Relaxed structures: ScGe2SbTe5

In ScGe2SbTe5, every Te atom was replaced by S or Se. Each began in the structure of ScGe2SbTe5, and the atoms and the lattice relaxed within its symmetry.

ScGe2SbS5 (P3m1), relaxed in r2SCAN+rVV10:
{"group": "P3m1", "cell": {"a": 3.796, "c": 15.31}, "sites": [["Ge", "1b", "1/3", "2/3", 0.1008], ["Ge", "1c", "2/3", "1/3", 0.8969], ["S", "1a", 0, 0, 0.9936], ["S", "1b", "1/3", "2/3", 0.4165], ["S", "1b", "1/3", "2/3", 0.7884], ["S", "1c", "2/3", "1/3", 0.1967], ["S", "1c", "2/3", "1/3", 0.6027], ["Sb", "1a", 0, 0, 0.3227], ["Sc", "1a", 0, 0, 0.6816]]}
